Crystal record: LiFe5F12 (Cmmm)

The starting structure is that of LiCu5F12 (Cmmm), with Cu replaced by Fe.

Method
VASP relaxed the atoms and the lattice in PBE+U, with PBE PAW potentials (Li_sv, F, Fe_pv), a 520 eV cutoff, Gaussian smearing of 0.05 eV, U = 5.3 eV on Fe d and 5×5×3 k-points along the computed cell's own vectors. r2SCAN was run once at that geometry, with no U, from the same starting spins. The spins are collinear and spin–orbit coupling is left out, so no moment has an orbital part. An atom's moment is the part within a sphere round it, so the atoms' moments needn't add up to the cell's. In a test, such moments on V to Ni lay typically 0.2 to 0.4 μB from measured ordered moments. In a test, a search of spin orders like the one below ended with antiparallel spins for three in four known antiferromagnets, and with parallel ones for seven in eight ferromagnets.

Computing times, on virtual CPUs of a shared server
Method | k-points | Work | Runs | Total CPU time
PBE+U (VASP) | 5×5×3 | 1 cell of 18 atoms, relaxed | 7 | 5.1 h
r2SCAN (VASP) | 5×5×3 | 1 cell of 18 atoms, fixed geometry | 1 | 82 min
A total includes any relaxation, mostly from another method's geometry, and further runs for band edges, spin states, other properties or references, whose cells and meshes can differ.

A machine-learned potential finds that the relaxed structure, once disturbed, distorts and gains about 12 meV per atom or more. The PBE+U formation energy is against the pure elements, each relaxed by the same method but with no U on Fe. It includes the fitted corrections of Wang et al. (2021) that the Materials Project uses: −0.462 eV for each F and −2.256 eV for each Fe. In a test on known compounds, such values lay typically 0.05 eV per atom from measured enthalpies, and over 0.18 in one case of ten. It doesn't show whether the crystal is stable against other compounds.

Structure
The crystal is orthorhombic (Cmmm). Its 18-atom cell in fractional coordinates:
a, b, c = 4.779, 4.779, 9.607 Å; α, β, γ = 90°, 90°, 90.69°
Li 0 0 0
F 0.1987 0.1987 0.5
F 0.2068 0.2068 0.1616
F 0.2068 0.2068 0.8384
F 0.6961 0.3039 0.3247
F 0.6961 0.3039 0.6753
F 0.7024 0.2976 0
F 0.2976 0.7024 0
F 0.3039 0.6961 0.3247
F 0.3039 0.6961 0.6753
F 0.7932 0.7932 0.1616
F 0.7932 0.7932 0.8384
F 0.8013 0.8013 0.5
Fe 0 0 0.3247
Fe 0 0 0.6753
Fe 0.5 0.5 0.1546
Fe 0.5 0.5 0.5
Fe 0.5 0.5 0.8454

Spin moments in μB, in the same order of atoms:
PBE+U: 0.00 0.00 0.03 0.03 0.02 0.02 0.10 0.10 0.02 0.02 0.03 0.03 0.00 −3.78 −3.78 4.15 3.78 4.15
r2SCAN: 0.00 −0.01 0.04 0.04 0.02 0.02 0.12 0.12 0.02 0.02 0.04 0.04 −0.01 −3.75 −3.75 3.97 3.71 3.97

Results
Property | Method and value
Net spin moment of the 18-atom cell | PBE+U gives 5.00 μB, r2SCAN gives 4.67 μB
Formation energy | PBE+U gives −2.666 eV/atom
Volume | PBE+U gives 12.19 Å³ per atom

In PBE+U the state given has antiparallel spins that don't cancel, and a gap at the computed k-points. Its spins started with sizes of 5 μB on Fe. The crystal was first relaxed from a start with parallel spins, and two other patterns of signs were then tried at that geometry. The lower lay 17 meV per atom of Fe below the first state, so it was relaxed in its turn and is the one given. The first had parallel spins, with a net moment of 21.00 μB for this cell. An order that wasn't tried may lie lower. The relaxation kept the symmetry of the atoms and their starting spins. Any distortions of under 0.02 Å were then averaged out.